Relaxed structures: GeBi2Te4

In GeBi2Te4, one Bi atom in 8 was replaced by Mg, Zr or Hf. All runs used one cell of 28 atoms, in which the atoms and the lattice relaxed.

Mg substituting for Bi in GeBi2Te4 (R-3m), 1 in 8, relaxed in r2SCAN+rVV10:
{"group": "R3m", "cell": {"a": 8.6, "c": 41.544}, "sites": [["Bi", "3a", 0, 0, 0.4236], ["Bi", "9b", 0.1682, 0.3364, 0.7567], ["Bi", "9b", 0.1686, 0.3372, 0.9085], ["Ge", "3a", 0, 0, 0.9998], ["Ge", "9b", 0.17, 0.3399, 0.332], ["Mg", "3a", 0, 0, 0.5787], ["Te", "3a", 0, 0, 0.1329], ["Te", "3a", 0, 0, 0.2937], ["Te", "3a", 0, 0, 0.7069], ["Te", "3a", 0, 0, 0.8668], ["Te", "9b", 0.0012, 0.5006, 0.1326], ["Te", "9b", 0.0024, 0.5012, 0.7062], ["Te", "9b", 0.0122, 0.5061, 0.2928], ["Te", "9b", 0.1741, 0.3482, 0.2038]]}

Mg substituting for Bi in GeBi2Te4 (R-3m), 1 in 8, relaxed in rVV10:
{"group": "R3m", "cell": {"a": 8.8, "c": 41.601}, "sites": [["Bi", "3a", 0, 0, 0.0754], ["Bi", "9b", 0.0036, 0.5018, 0.926], ["Bi", "9b", 0.0037, 0.5018, 0.0749], ["Ge", "3a", 0, 0, 0.501], ["Ge", "9b", 0.0063, 0.5032, 0.5011], ["Mg", "3a", 0, 0, 0.9231], ["Te", "3a", 0, 0, 0.2071], ["Te", "3a", 0, 0, 0.3649], ["Te", "3a", 0, 0, 0.6348], ["Te", "3a", 0, 0, 0.792], ["Te", "9b", 0.0159, 0.5079, 0.6313], ["Te", "9b", 0.1676, 0.3352, 0.6989], ["Te", "9b", 0.1681, 0.3363, 0.1264], ["Te", "9b", 0.1731, 0.3463, 0.5418]]}

Zr substituting for Bi in GeBi2Te4 (R-3m), 1 in 8, relaxed in r2SCAN+rVV10:
{"group": "R3m", "cell": {"a": 8.67, "c": 41.705}, "sites": [["Bi", "3a", 0, 0, 0.4246], ["Bi", "9b", 0.1669, 0.3338, 0.7556], ["Bi", "9b", 0.1671, 0.3341, 0.9099], ["Ge", "3a", 0, 0, 0.0052], ["Ge", "9b", 0.1682, 0.3364, 0.3322], ["Te", "3a", 0, 0, 0.1304], ["Te", "3a", 0, 0, 0.2934], ["Te", "3a", 0, 0, 0.7057], ["Te", "3a", 0, 0, 0.8684], ["Te", "9b", 0.0005, 0.5003, 0.131], ["Te", "9b", 0.0027, 0.5013, 0.7052], ["Te", "9b", 0.022, 0.511, 0.2914], ["Te", "9b", 0.1776, 0.3553, 0.2053], ["Zr", "3a", 0, 0, 0.5804]]}

Zr substituting for Bi in GeBi2Te4 (R-3m), 1 in 8, relaxed in rVV10:
{"group": "R3m", "cell": {"a": 8.877, "c": 41.533}, "sites": [["Bi", "3a", 0, 0, 0.9265], ["Bi", "9b", 0.0006, 0.5003, 0.9243], ["Bi", "9b", 0.1667, 0.3334, 0.4082], ["Ge", "3a", 0, 0, 0.5049], ["Ge", "9b", 0.1669, 0.3338, 0.8324], ["Te", "3a", 0, 0, 0.2065], ["Te", "3a", 0, 0, 0.366], ["Te", "3a", 0, 0, 0.6326], ["Te", "3a", 0, 0, 0.7921], ["Te", "9b", 0.0005, 0.5002, 0.6334], ["Te", "9b", 0.0023, 0.5011, 0.2059], ["Te", "9b", 0.0214, 0.5107, 0.7897], ["Te", "9b", 0.1787, 0.3574, 0.7033], ["Zr", "3a", 0, 0, 0.0796]]}

Hf substituting for Bi in GeBi2Te4 (R-3m), 1 in 8, relaxed in r2SCAN+rVV10:
{"group": "R3m", "cell": {"a": 8.694, "c": 41.512}, "sites": [["Bi", "3a", 0, 0, 0.0748], ["Bi", "9b", 0.1668, 0.3337, 0.2566], ["Bi", "9b", 0.1672, 0.3343, 0.4111], ["Ge", "3a", 0, 0, 0.4942], ["Ge", "9b", 0.0012, 0.5006, 0.5014], ["Hf", "3a", 0, 0, 0.9189], ["Te", "3a", 0, 0, 0.2067], ["Te", "3a", 0, 0, 0.3699], ["Te", "3a", 0, 0, 0.6315], ["Te", "3a", 0, 0, 0.7946], ["Te", "9b", 0, 0.5, 0.3689], ["Te", "9b", 0.0253, 0.5126, 0.6275], ["Te", "9b", 0.1678, 0.3356, 0.1283], ["Te", "9b", 0.1783, 0.3566, 0.5426]]}

Hf substituting for Bi in GeBi2Te4 (R-3m), 1 in 8, relaxed in rVV10:
{"group": "R3m", "cell": {"a": 8.882, "c": 41.503}, "sites": [["Bi", "3a", 0, 0, 0.4265], ["Bi", "9b", 0.0002, 0.5001, 0.5749], ["Bi", "9b", 0.0008, 0.5004, 0.4243], ["Ge", "3a", 0, 0, 0.0053], ["Ge", "9b", 0.1668, 0.3335, 0.3323], ["Hf", "3a", 0, 0, 0.5799], ["Te", "3a", 0, 0, 0.1327], ["Te", "3a", 0, 0, 0.292], ["Te", "3a", 0, 0, 0.7065], ["Te", "3a", 0, 0, 0.866], ["Te", "9b", 0.0003, 0.5002, 0.1333], ["Te", "9b", 0.0025, 0.5013, 0.7058], ["Te", "9b", 0.0231, 0.5115, 0.2893], ["Te", "9b", 0.1802, 0.3604, 0.2037]]}
